Trigonal LiY4Zn2Al from first principles

LiY4Zn2Al was modelled from MgY4Zn2Al (R-3m) by replacing Mg by Li.

Method
The DFT code relaxed the cell in r2SCAN, with the DFT code's soft PAW datasets, plane waves to 500 eV, Gaussian smearing of 0.1 eV. A copy was also relaxed with the hybrid HSE06.

Computing times, on virtual CPUs of a shared AMD EPYC server
Method | k-points | One run
r2SCAN | 8×8×8 | 64 s on 1 CPU
r2SCAN+D3(BJ) | 8×8×8 | 67 s on 1 CPU
HSE06 | 7×7×7 | 91 s on 8 CPUs
HISS | 7×7×7 | 1.7 min on 8 CPUs
One run is the wall time to compute the 8-atom cell from scratch, at fixed geometry with those k-points, plus any analysis of its bands, orbitals and charges, which differs between methods.

The resistivity is only the part that phonons cause in a perfect, ordered crystal, by the Boltzmann equation with harmonic phonons and no thermal expansion. In tests, half of 74 compounds measured 1.1 to 2 times r2SCAN's value, or 1.2 to 2.1 times PBEsol's, in part from their defects. A quarter measured more, carbides often several times as much, and a few about a third less than was computed. With a mean free path under about 3 nm a real metal's resistivity begins to saturate. That is left out, and may be why PBEsol puts titanium's and vanadium's about 25% high. Vanadium's is 60% high in r2SCAN, which makes its coupling too strong. The mean over directions is the inverse of the mean conductivity, and is near a polycrystal's value. HSE06 tends to make a metal's bands too wide and its moments too large, so a GGA is often nearer to measurement.

Structure
data_LiY4Zn2Al
_symmetry_space_group_name_H-M 'R-3m'
_symmetry_Int_Tables_number 166
_cell_length_a 5.097
_cell_length_b 5.097
_cell_length_c 25.13
_cell_angle_alpha 90
_cell_angle_beta 90
_cell_angle_gamma 120
loop_
_atom_site_label
_atom_site_fract_x
_atom_site_fract_y
_atom_site_fract_z
Li1 0 0 0
Al1 0 0 0.5
Zn1 0 0 0.2536
Y1 0 0 0.1268
Y2 0 0 0.377

Stability
At 0 K, r2SCAN finds no imaginary vibration in a supercell of 64 atoms.

Properties
Method | Formation energy (eV/atom) | Volume per atom (Å³) | Resistivity from phonons at 300 K (mean over directions), in μΩ cm
r2SCAN | −0.302 | 23.56 | 84.4
HSE06 | −0.315 | 23.81 | n/a

It has no band gap in r2SCAN, and the states at the Fermi level are mainly Y d. It has none in HSE06 or HISS either.